Trigonal RbMgP3O6 from first principles

RbMgP3O6 was modelled from CsCaN3O6 (R3) by replacing Ca by Mg, then replacing Cs by Rb, then replacing N by P.

We optimised the atoms and lattice with plane-wave r2SCAN in our DFT code, keeping the symmetry. We then ran the hybrid HSE06 (VASP) on the result. For comparison we relaxed it with PBEsol (our DFT code).

Computing times, on virtual CPUs of a shared AMD EPYC server
Method | k-points | One run
r2SCAN (our DFT code) | 5×5×5 | 48 s on 1 CPU
PBEsol (our DFT code) | 5×5×5 | 31 s on 1 CPU
r2SCAN+D3(BJ)-ATM (our DFT code) | 5×5×5 | 23 s on 1 CPU
HSE06 (VASP) | 3×3×3 | not given
HSE06+BSE (VASP) | 5×5×5 | not given
One run is the wall time to compute the 11-atom cell from scratch, at fixed geometry with those k-points, plus any analysis of its bands, orbitals and charges, which differs between methods. The time of a method with +BSE in its name includes its semilocal bands and screening, but not the run whose gap it borrows.

The cell's proportions changed by 49% as it relaxed. The formation energy's elemental references include orthorhombic P.

Property | Method and value
Band gap (eV) | r2SCAN gives 4.58, HSE06 gives 5.47, PBEsol gives 4.00
Formation energy (eV/atom) | r2SCAN gives −2.068, PBEsol gives −1.975
Volume per atom (Å³) | r2SCAN gives 16.23, PBEsol gives 16.25
Mean static permittivity | r2SCAN gives 6.0, PBEsol gives 6.4
Bulk modulus (GPa) | PBEsol gives 32
Harmonic-mean electron mass (m_e) | r2SCAN gives 1.268, PBEsol gives 1.195

In r2SCAN the gap is direct; the valence edge is mainly O p and P p. Excitons were added by the Bethe-Salpeter equation (HSE06+BSE, in VASP), on PBEsol bands moved rigidly to the gap of HSE06. In tests, such excitons' binding energies lay up to 35% above those of published calculations. The ions are held still. In a polar crystal their screening weakens the real binding, at times severalfold if it is well under 1 eV. The equation's k-mesh and limited bands can put its refractive index 5% off, or 10% near the absorption edge. HSE06's gap is often 1 to 3 eV too narrow in a wide-gap crystal, and about 1 eV in a thin film, which puts the excitons too low by as much, and an index up to 15% too high. In HSE06+BSE, the lowest direct exciton's binding energy is 0.97 eV, the lowest bright exciton's energy is 4.50 eV and the mean refractive index at 589 nm is 1.86. The binding energy counts from the smallest direct gap, and that exciton is bright.

At 0 K, r2SCAN finds no imaginary vibration at the zone centre.

The crystal is trigonal (R3). Its primitive cell in extended XYZ format, in Å:
11
Lattice="4.5731 2.6403 2.4643 -4.5731 2.6403 2.4643 0 -5.2806 2.4643" pbc="T T T"
P -1.718 1.696 4.519
P -0.61 -2.336 4.519
P 2.328 0.64 4.519
O 1.338 -1.072 2.158
O 0.259 1.695 2.158
O -1.598 -0.623 2.158
O -1.51 2.977 3.438
O -1.823 -2.796 3.438
O 3.333 -0.18 3.438
Mg 0 0 3.206
Rb 0 0 7.208

Rb has 6 O at 2.90 to 3.05 Å; Mg has 3 O at 2.01 Å; P has 3 O at 1.53 to 1.69 Å.